Relaxed structures: Mn2Fe2Co

Films of Mn2Fe2Co were cut with (0001) or (10-11) faces. Each has the bulk's composition, and bare surfaces. Indices refer to the conventional cell of the ordered crystal (R-3m). The in-plane lattice was held at the bulk's, and all atoms relaxed.

Mn2Fe2Co (R-3m), relaxed in vdW-DF3-opt1 (Quantum ESPRESSO):
{"group": "R-3m", "cell": {"a": 2.425, "c": 29.794}, "sites": [["Co", "3a", 0, 0, 0], ["Fe", "6c", 0, 0, 0.4004], ["Mn", "6c", 0, 0, 0.2014]]}

The (0001) surface of Mn2Fe2Co (R-3m), 9.9 Å film, relaxed in PBEsol (our DFT code):
5
Lattice="2.4213 0 0 -1.2106 2.0969 0 0 0 20.8491" pbc="T T F"
Mn 0 0 6.551
Fe 0 1.398 8.409
Co 1.211 0.699 10.425
Fe 0 0 12.44
Mn 0 1.398 14.298

The (0001) surface of Mn2Fe2Co (R-3m), 9.9 Å film, relaxed in vdW-DF3-opt1 (Quantum ESPRESSO):
5
Lattice="2.425 0 0 -1.2125 2.1001 0 0 0 20.8491" pbc="T T F"
Mn 0 0 6.552
Fe 0 1.4 8.412
Co 1.213 0.7 10.425
Fe 0 0 12.437
Mn 0 1.4 14.297

The (0001) surface of Mn2Fe2Co (R-3m), 9.9 Å film, relaxed in r2SCAN (our DFT code):
5
Lattice="2.426 0 0 -1.213 2.101 0 0 0 20.8491" pbc="T T F"
Mn 0 0 6.544
Fe 0 1.401 8.402
Co 1.213 0.7 10.425
Fe 0 0 12.448
Mn 0 1.401 14.305
